Relaxed structures: Y8Ru12SiGe19

A second Si atom was put on Ge sites at different distances from the first, in Si-doped Y2Ru3Ge5. All runs used one cell of 40 atoms, in which the atoms and the lattice relaxed.

Y8Ru12SiGe19 (C2), relaxed in r2SCAN:
{"group": "C2", "cell": {"a": 13.653, "b": 9.827, "c": 11.48, "beta": 114.9}, "sites": [["Ge", "2b", 0, 0.5001, 0.5], ["Ge", "4c", 0.0008, 0.5, 0.2474], ["Ge", "4c", 0.0883, 0.1742, 0.6687], ["Ge", "4c", 0.0886, 0.8253, 0.9196], ["Ge", "4c", 0.0895, 0.8263, 0.4198], ["Ge", "4c", 0.0898, 0.1741, 0.1688], ["Ge", "4c", 0.2063, 0, 0.8538], ["Ge", "4c", 0.2086, 0.9998, 0.354], ["Ge", "4c", 0.2094, 0.0004, 0.1035], ["Ge", "4c", 0.2095, 0.9997, 0.6063], ["Ru", "2a", 0, 0.9994, 0], ["Ru", "2b", 0, 0.9991, 0.5], ["Ru", "4c", 0.0009, 0.0006, 0.2503], ["Ru", "4c", 0.1446, 0.5912, 0.9526], ["Ru", "4c", 0.1453, 0.4084, 0.1911], ["Ru", "4c", 0.1461, 0.4075, 0.6983], ["Ru", "4c", 0.1468, 0.593, 0.4488], ["Si", "2a", 0, 0.5001, 0], ["Y", "4c", 0.137, 0.2694, 0.9431], ["Y", "4c", 0.1376, 0.7305, 0.6947], ["Y", "4c", 0.1384, 0.7311, 0.1939], ["Y", "4c", 0.1387, 0.269, 0.4437]]}

Y8Ru12SiGe19 (C2), relaxed in PBEsol:
{"group": "C2", "cell": {"a": 13.59, "b": 9.77, "c": 11.381, "beta": 114.8}, "sites": [["Ge", "2b", 0, 0.5002, 0.5], ["Ge", "4c", 0.0006, 0.4999, 0.2477], ["Ge", "4c", 0.087, 0.1763, 0.668], ["Ge", "4c", 0.0872, 0.8234, 0.9189], ["Ge", "4c", 0.088, 0.8241, 0.4191], ["Ge", "4c", 0.0884, 0.1762, 0.1683], ["Ge", "4c", 0.2051, 0, 0.8532], ["Ge", "4c", 0.2071, 0.9997, 0.3534], ["Ge", "4c", 0.2079, 0.0005, 0.1029], ["Ge", "4c", 0.208, 0.9997, 0.6055], ["Ru", "2a", 0, 0.9996, 0], ["Ru", "2b", 0, 0.9992, 0.5], ["Ru", "4c", 0.0008, 0.0005, 0.2503], ["Ru", "4c", 0.1454, 0.5898, 0.9526], ["Ru", "4c", 0.146, 0.4099, 0.192], ["Ru", "4c", 0.1468, 0.409, 0.6987], ["Ru", "4c", 0.1475, 0.5913, 0.449], ["Si", "2a", 0, 0.5002, 0], ["Y", "4c", 0.1382, 0.2695, 0.9438], ["Y", "4c", 0.1388, 0.7305, 0.6953], ["Y", "4c", 0.1394, 0.731, 0.1944], ["Y", "4c", 0.1398, 0.269, 0.4444]]}

Y4Ru6SiGe9 (P-1), close pair, relaxed in r2SCAN:
{"group": "P-1", "cell": {"a": 8.4, "b": 8.404, "c": 11.447, "alpha": 70.05, "beta": 70.07, "gamma": 71.59}, "sites": [["Ge", "2i", 0.0837, 0.7365, 0.294], ["Ge", "2i", 0.0877, 0.7385, 0.7935], ["Ge", "2i", 0.208, 0.2057, 0.2703], ["Ge", "2i", 0.2082, 0.2061, 0.0215], ["Ge", "2i", 0.2101, 0.2101, 0.7723], ["Ge", "2i", 0.2105, 0.2098, 0.5179], ["Ge", "2i", 0.2639, 0.9151, 0.4553], ["Ge", "2i", 0.2656, 0.9154, 0.9549], ["Ge", "2i", 0.4993, 0.4993, 0.3718], ["Ru", "2i", 0.0004, 0.0023, 0.6244], ["Ru", "2i", 0.0011, 0.0005, 0.875], ["Ru", "2i", 0.2626, 0.4477, 0.3152], ["Ru", "2i", 0.2646, 0.4486, 0.8284], ["Ru", "2i", 0.4449, 0.267, 0.0714], ["Ru", "2i", 0.4456, 0.2622, 0.5736], ["Si", "2i", 0.4996, 0.4994, 0.1212], ["Y", "2i", 0.1321, 0.5937, 0.569], ["Y", "2i", 0.1322, 0.5952, 0.0676], ["Y", "2i", 0.4071, 0.8656, 0.181], ["Y", "2i", 0.4087, 0.8699, 0.6813]]}

Y4Ru6SiGe9 (P-1), close pair, relaxed in PBEsol:
{"group": "P-1", "cell": {"a": 8.36, "b": 8.36, "c": 11.353, "alpha": 70.12, "beta": 70.12, "gamma": 71.54}, "sites": [["Ge", "2i", 0.0868, 0.735, 0.2939], ["Ge", "2i", 0.0904, 0.737, 0.7932], ["Ge", "2i", 0.2065, 0.2051, 0.2704], ["Ge", "2i", 0.2066, 0.2054, 0.0225], ["Ge", "2i", 0.208, 0.2093, 0.7724], ["Ge", "2i", 0.2087, 0.2088, 0.5193], ["Ge", "2i", 0.2637, 0.9115, 0.4564], ["Ge", "2i", 0.2652, 0.9117, 0.956], ["Ge", "2i", 0.4992, 0.4994, 0.3724], ["Ru", "2i", 0.0002, 0.002, 0.6246], ["Ru", "2i", 0.0011, 0.0008, 0.8747], ["Ru", "2i", 0.2639, 0.4446, 0.3163], ["Ru", "2i", 0.2656, 0.4455, 0.8282], ["Ru", "2i", 0.4442, 0.2672, 0.0715], ["Ru", "2i", 0.4446, 0.2623, 0.574], ["Si", "2i", 0.4997, 0.4994, 0.1217], ["Y", "2i", 0.1308, 0.5917, 0.5698], ["Y", "2i", 0.1314, 0.593, 0.0684], ["Y", "2i", 0.4075, 0.8668, 0.1806], ["Y", "2i", 0.4088, 0.8708, 0.6809]]}

Y4Ru6SiGe9 (P1), middle pair, relaxed in r2SCAN:
40
Lattice="-4.8951 6.1854 2.8729 4.9067 6.1982 2.8651 0.0091 -0.001 -11.4738" pbc="T T T"
Ge 0.023 2.583 -10.047
Ru 0.862 4.374 -8.554
Y -2.263 4.517 -8.605
Ge 3.187 5.049 -8.6
Ge 0.009 2.558 -7.153
Si 0.032 6.194 -7.165
Ru 4.872 6.215 -7.17
Ru -0.925 4.424 -5.804
Ru 1.032 7.942 -5.802
Y 2.256 4.478 -5.746
Ge -3.21 5.121 -5.742
Si 3.251 7.254 -5.747
Y -2.213 7.914 -5.73
Ge 0.025 2.59 -4.358
Ge 0.005 9.779 -4.352
Ge 0.022 6.194 -4.344
Ru 4.862 6.202 -4.311
Ru 0.859 4.346 -2.863
Y -2.284 4.498 -2.871
Ge 3.175 5.049 -2.865
Ge -3.177 7.32 -2.874
Y 2.3 7.872 -2.9
Ru -0.856 8.025 -2.863
Ge 0.028 2.574 -1.39
Ge 0.007 6.192 -1.43
Ru 4.906 6.197 -1.448
Ge -0.018 9.808 -1.402
Ru -0.933 4.4 0.006
Y 2.245 4.457 0.011
Ge -3.198 5.129 0
Ge 3.216 7.262 -0.006
Y -2.237 7.929 0.007
Ru 0.954 7.992 -0.007
Ge -0.018 9.792 1.416
Ru -4.89 6.187 1.452
Ge 0.01 6.203 1.459
Ge -3.173 7.336 2.89
Y 2.312 7.874 2.88
Ru -0.839 8.015 2.942
Ge 0 9.817 4.36

Y4Ru6SiGe9 (P1), middle pair, relaxed in PBEsol:
40
Lattice="-4.8699 6.1593 2.8507 4.8805 6.1722 2.8409 0.0115 -0.0021 -11.3785" pbc="T T T"
Ge 0.018 2.556 -9.953
Ru 0.859 4.354 -8.486
Y -2.243 4.477 -8.531
Ge 3.158 5.05 -8.53
Ge 0.001 2.535 -7.105
Si 0.033 6.166 -7.104
Ru 4.849 6.186 -7.111
Ru 1.005 7.924 -5.753
Ru -0.895 4.39 -5.747
Y 2.251 4.456 -5.697
Ge -3.168 5.105 -5.694
Si 3.216 7.221 -5.699
Y -2.205 7.887 -5.68
Ge 0.016 2.562 -4.309
Ge 0.023 6.172 -4.301
Ru 4.841 6.174 -4.277
Ge 0.017 9.75 -4.303
Y 2.281 7.858 -2.874
Ru 0.858 4.328 -2.845
Y -2.264 4.46 -2.846
Ge 3.146 5.054 -2.841
Ge -3.146 7.263 -2.849
Ru -0.854 7.992 -2.834
Ge 0.019 2.55 -1.393
Ge 0.009 6.164 -1.419
Ru 4.88 6.171 -1.435
Ge -0.008 9.783 -1.403
Ru -0.905 4.366 0.008
Y 2.239 4.432 0.01
Ge -3.159 5.111 0
Ge 3.177 7.226 -0.004
Y -2.23 7.9 0.008
Ru 0.926 7.974 -0.01
Ru -4.865 6.159 1.439
Ge 0.008 6.178 1.447
Ge -0.01 9.763 1.418
Ge -3.144 7.278 2.867
Y 2.291 7.857 2.855
Ru -0.839 7.98 2.919
Ge 0.008 9.789 4.311

Y4Ru6SiGe9 (P1), far pair, relaxed in r2SCAN:
40
Lattice="-4.8751 6.1458 2.8419 4.9364 6.1492 2.9398 -0.1137 0.001 -11.5654" pbc="T T T"
Ge -0.121 2.569 -10.09
Y -2.364 4.445 -8.727
Ru 0.83 4.356 -8.622
Ge 3.105 5.086 -8.65
Ge -0.101 2.508 -7.277
Si -0.085 6.14 -7.265
Ru 4.814 6.127 -7.188
Ru -1.007 4.335 -6.007
Ru 0.765 7.909 -5.852
Y 2.225 4.431 -5.751
Ge -3.306 4.991 -5.823
Ge 3.087 7.237 -5.757
Y -2.357 7.768 -5.841
Ge -0.05 6.026 -4.382
Ge -0.037 9.718 -4.365
Ge -0.051 2.724 -4.333
Ru 4.836 6.147 -4.299
Ru -1 7.905 -3.082
Y -2.296 4.45 -2.944
Ge -3.275 7.22 -2.914
Ge 3.214 5.03 -2.848
Y 2.226 7.821 -2.846
Ru 0.937 4.396 -2.706
Ge -0.018 9.585 -1.454
Ge -0.01 2.569 -1.435
Ge -0.009 6.273 -1.42
Ru -0.824 4.373 0.008
Ge -3.146 5.036 -0.042
Ge 3.247 7.305 0.025
Y -2.277 7.859 -0.033
Y 2.321 4.509 0.064
Ru 0.942 8.029 0.215
Ru -4.854 6.185 1.402
Ge 0.045 6.159 1.508
Si 0.062 9.766 1.524
Ru 0.026 12.22 1.458
Ge -3.145 7.239 2.873
Y 2.312 7.881 2.936
Ru -0.857 7.977 2.905
Ge 0.085 9.764 4.3

Y4Ru6SiGe9 (P1), far pair, relaxed in PBEsol:
40
Lattice="-4.8505 6.1217 2.8221 4.9043 6.124 2.9092 -0.1014 0.0019 -11.4664" pbc="T T T"
Ge -0.106 2.543 -10.012
Ru 0.813 4.327 -8.555
Y -2.342 4.421 -8.65
Ge 3.076 5.074 -8.577
Ge -0.083 2.482 -7.207
Si -0.077 6.118 -7.204
Ru 4.794 6.11 -7.131
Ru -0.988 4.312 -5.951
Ge -3.263 4.991 -5.77
Y -2.332 7.756 -5.79
Ru 0.76 7.881 -5.798
Y 2.216 4.399 -5.705
Ge 3.059 7.188 -5.707
Ge -0.044 2.691 -4.298
Ge -0.042 6 -4.346
Ru 4.811 6.111 -4.267
Ge -0.032 9.698 -4.333
Ru -0.975 7.884 -3.056
Y -2.283 4.425 -2.915
Ge -3.233 7.183 -2.89
Ge 3.179 5.017 -2.822
Y 2.218 7.798 -2.827
Ru 0.915 4.369 -2.685
Ge -0.01 2.542 -1.417
Ge -0.01 6.254 -1.406
Ge -0.019 9.565 -1.44
Ru -0.814 4.354 0.008
Ge -3.114 5.037 -0.043
Ge 3.208 7.255 0.023
Y -2.264 7.845 -0.029
Y 2.301 4.473 0.06
Ru 0.932 8.001 0.209
Ru -4.83 6.156 1.395
Ru 0.025 12.188 1.445
Ge 0.038 6.135 1.49
Si 0.044 9.742 1.496
Ge -3.111 7.2 2.847
Y 2.296 7.855 2.91
Ru -0.838 7.957 2.882
Ge 0.075 9.74 4.273
